Crystal record: Sr2Ag6Al3Ga (P-6m2)

This crystal was derived from SrAg3Ga2 (P6/mmm) by replacing 75% of the Ga by Al in an ordered pattern.

Method
Our DFT code relaxed the cell in r2SCAN, with our DFT code's soft PAW datasets, plane waves to 500 eV, Gaussian smearing of 0.1 eV. A copy was also relaxed with the hybrid HSE06 (our DFT code) and PBEsol (our DFT code).

Computing times, on virtual CPUs of a shared AMD EPYC server
Method | k-points | One run
r2SCAN (our DFT code) | 7×7×4 | 84 s on 1 CPU
PBEsol (our DFT code) | 7×7×4 | 49 s on 1 CPU
SCAN+rVV10 (VASP) | 7×7×4 | not given
HSE06 (our DFT code) | 7×7×4 | 64 s on 8 CPUs
One run is the wall time to compute the 12-atom cell from scratch, at fixed geometry with those k-points, plus any analysis of its bands, orbitals and charges, which differs between methods.

HSE06 tends to make a metal's bands too wide and its moments too large, so a GGA is often nearer to measurement. The density of states is a broadened average over interpolated bands, and can be 20% or more from the value at the Fermi level itself. The k-mesh alone can make changes of about 3% in the density of states, so its trend here is hardly resolved.

Structure
data_Sr2Ag6Al3Ga
_symmetry_space_group_name_H-M 'P-6m2'
_symmetry_Int_Tables_number 187
_cell_length_a 5.789
_cell_length_b 5.789
_cell_length_c 8.551
_cell_angle_alpha 90
_cell_angle_beta 90
_cell_angle_gamma 120
loop_
_atom_site_label
_atom_site_fract_x
_atom_site_fract_y
_atom_site_fract_z
Al1 0.3333 0.6667 0
Al2 0.3333 0.6667 0.5
Ga1 0.6667 0.3333 0
Al3 0.6667 0.3333 0.5
Sr1 0 0 0
Sr2 0 0 0.5
Ag1 0.0007 0.5004 0.2511

Properties
Property | r2SCAN | HSE06 | PBEsol
Formation energy (eV/atom) | −0.234 | −0.230 | −0.265
Volume per atom (Å³) | 20.68 | 21.05 | 20.13
Bulk modulus (GPa) | n/a | 65 | 75
Density of states within 0.4 eV of E_F (states/eV per atom) | 0.41 | 0.37 | 0.43

It has no band gap in r2SCAN. It has none in HSE06 either. With 9×9×5 k-points in place of 7×7×4, r2SCAN gives a density of states within 0.4 eV of E_F of 0.45 states/eV per atom.

Stability
At 0 K, r2SCAN finds no imaginary vibration at the zone centre, though the machine-learned potential MACE-MPA-0 finds a vibration that is very soft or unstable.